Computed properties of PdHg2Zn2 (R-3m)

PdHg2Zn2 was derived from PdAu2Zn2 (R-3m) by replacing Au by Hg.

How was it computed?
We optimised the atoms and lattice with plane-wave r2SCAN in VASP, keeping the symmetry. For comparison we relaxed it with PBEsol (VASP) and r2SCAN+SOC (our DFT code).

Computing times, on virtual CPUs of a shared AMD EPYC server
Method | k-points | One run
r2SCAN (VASP) | 10×10×10 | not given
PBEsol (VASP) | 10×10×10 | not given
MVS (VASP) | 10×10×10 | not given
r2SCAN+SOC (our DFT code) | 10×10×10 | 96 s on 2 CPUs
HSE06 (our DFT code) | 8×8×8 | 46 s on 6 CPUs
One run is the wall time to compute the 5-atom cell from scratch, at fixed geometry with those k-points, plus any analysis of its bands, orbitals and charges, which differs between methods.

A machine-learned potential finds that this structure, once disturbed, distorts and gains at least 90 meV per atom. Optical values are for the mean permittivity over polarisations, from direct transitions, broadened by 0.1 eV or more, and lack excitons, local fields and phonons. They have a k-mesh of their own (18×18×18), which can leave them a few per cent off. Free electrons have Gaussian fillings of 0.2 eV here, and an assumed damping of 0.1 eV. In tests on known metals, the reflectance of orange or red light was typically 5 points off, but up to 30 in coloured ones such as copper and gold. In tests on known crystals, the index and extinction at 193 nm were typically 0.1 off, and at times 0.6. The density of states is a broadened average over interpolated bands, and can be 20% or more from the value at the Fermi level itself.

Where are the atoms?
The crystal is trigonal (R-3m). Its primitive cell in POSCAR format:
PdHg2Zn2
1.0
2.2561 1.3026 4.8962
-2.2561 1.3026 4.8962
0 -2.6051 4.8962
Zn Pd Hg
2 1 2
Direct
0.3907 0.3907 0.3907
0.6093 0.6093 0.6093
0 0 0
0.2085 0.2085 0.2085
0.7915 0.7915 0.7915

What is known of its stability?
At 0 K, the machine-learned potential PET-OMat-S finds almost no stiffness against one strain.

What does the calculation predict?
Property | Method and value
Formation energy (eV/atom) | r2SCAN gives −0.020, PBEsol gives −0.076, r2SCAN+SOC gives −0.077
Volume per atom (Å³) | r2SCAN gives 17.27, PBEsol gives 16.75, r2SCAN+SOC gives 16.95
Reflectance at 589 nm (%) | r2SCAN gives 61.8, PBEsol gives 60.3
Refractive index at 589 nm | r2SCAN gives 2.38, PBEsol gives 2.50
Extinction coefficient at 193 nm | r2SCAN gives 1.66, PBEsol gives 1.59
Density of states at E_F (states/eV per atom) | r2SCAN gives 0.27, PBEsol gives 0.27, r2SCAN+SOC gives 0.26

It has no band gap in r2SCAN. It has none in HSE06 either. In GPAW, PBEsol gives an extinction coefficient at 193 nm of 1.72 (while in VASP it gives 1.59).